Crystal record: Li2TlSbO4 (I-42m)

Li2TlSbO4 was modelled from Li2TlAsS4 (I-42m) by replacing S by O, then replacing As by Sb.

How was it computed?
We optimised the atoms and lattice with plane-wave r2SCAN in our DFT code, keeping the symmetry. For comparison we relaxed it with the hybrid HSE06 (VASP) and PBEsol (our DFT code).

Computing times, on virtual CPUs of a shared AMD EPYC server
Method | k-points | One run
r2SCAN (our DFT code) | 6×6×6 | 36 s on 1 CPU
PBEsol (our DFT code) | 6×6×6 | 19 s on 1 CPU
r2SCAN+D4 (our DFT code) | 6×6×6 | 17 s on 1 CPU
HSE06 (VASP) | 3×3×3 | not given
HISS+SOC (our DFT code) | 3×3×3 | 3.3 min on 1 CPU
One run is the wall time to compute the 8-atom cell from scratch, at fixed geometry with those k-points, plus any analysis of its bands, orbitals and charges, which differs between methods. Semilocal runs correct the energies, forces and stresses of HSE06 (VASP) and HISS+SOC (our DFT code) for a coarse k-mesh, and a single run's time leaves them out.

Spin-orbit coupling is left out of the properties listed below, though the crystal holds Sb and Tl. The HSE06 k-mesh is coarse, which can put its gap about 0.05 eV off.

Where are the atoms?
The crystal is tetragonal (I-42m). Its primitive cell in JSON:
{"lattice_angstrom": [[-2.7287, 2.7287, 3.8544], [2.7287, -2.7287, 3.8544], [2.7287, 2.7287, -3.8544]], "species": ["Li", "Li", "O", "O", "O", "O", "Sb", "Tl"], "fractional": [[0.75, 0.25, 0.5], [0.25, 0.75, 0.5], [0.5433, 0.5433, 0.3872], [0.4567, 0.8439, 0.0], [0.1561, 0.1561, 0.6128], [0.8439, 0.4567, 0.0], [0.5, 0.5, 0.0], [0.0, 0.0, 0.0]]}

What does the calculation predict?
Band gap (eV): r2SCAN gives 2.04, HSE06 gives 2.81, PBEsol gives 1.43
Formation energy (eV/atom): r2SCAN gives −1.559, HSE06 gives −1.465, PBEsol gives −1.458
Volume per atom (Å³): r2SCAN gives 14.35, HSE06 gives 14.55, PBEsol gives 14.18
Mean static permittivity: r2SCAN gives 12.4, PBEsol gives 13.3

In r2SCAN the gap is indirect; the valence edge is mainly O p and Tl s; the conduction edge is mainly Tl p and O p. The cohesive energies that follow leave out zero-point motion and spin-orbit coupling. Auxiliary-field quantum Monte Carlo (AFQMC, in our DFT code with VASP) gives a cohesive energy of 3.99 ± 0.08 eV/atom at the r2SCAN geometry, while PBEsol gives 4.25, r2SCAN gives 3.93, Hartree-Fock gives 2.04 and the RPA on Hartree-Fock's orbitals gives 3.53.

What is known of its stability?
At 0 K, r2SCAN finds no imaginary vibration at the zone centre, though the hybrid HISS+SOC in our DFT code finds it unstable against strain.